Crystal record: BaAg4La (F-43m)

This crystal was built from BaMg4La (F-43m; itself made from LaRh2 by substitution) by replacing Mg by Ag.

How was it computed?
The geometry is from PBEsol (Quantum ESPRESSO, 50 Ry cutoff) under symmetry constraints. Values from the machine-learned potential PET-MAD-S 1.6 follow a separate relaxation.

Computing times, on virtual CPUs of a shared server
Method | k-points | One run
PBEsol (Quantum ESPRESSO) | 7×7×7 | 1.7 min on 6 CPUs
PET-MAD-S 1.6 | n/a | under 1 s on 1 CPU
One run is the wall time to compute the 6-atom cell from scratch, at fixed geometry with those k-points, plus any analysis of its bands, orbitals and charges, which differs between methods.

The density of states is a broadened average over interpolated bands, and can be 20% or more from the value at the Fermi level itself.

Where are the atoms?
The crystal is cubic (F-43m). Its primitive cell in extended XYZ format, in Å:
6
Lattice="-4.12 0 -4.12 0 -4.12 -4.12 -4.12 -4.12 0" pbc="T T T"
Ag -5.147 -5.147 -5.147
Ag -5.147 -3.093 -3.093
Ag -3.093 -5.147 -3.093
Ag -3.093 -3.093 -5.147
Ba 0 0 0
La -2.06 -2.06 -2.06

What does the calculation predict?
Property | PBEsol | PET-MAD-S 1.6
Formation energy (eV/atom) | −0.126 | −0.154
Volume per atom (Å³) | 23.31 | 24.19
Bulk modulus (GPa) | n/a | 50
Density of states at E_F (states/eV per atom) | 0.84 | n/a

It has no band gap in PBEsol.

What is known of its stability?
At 0 K, PET-MAD-S 1.6 finds no imaginary vibration in a supercell of 48 atoms.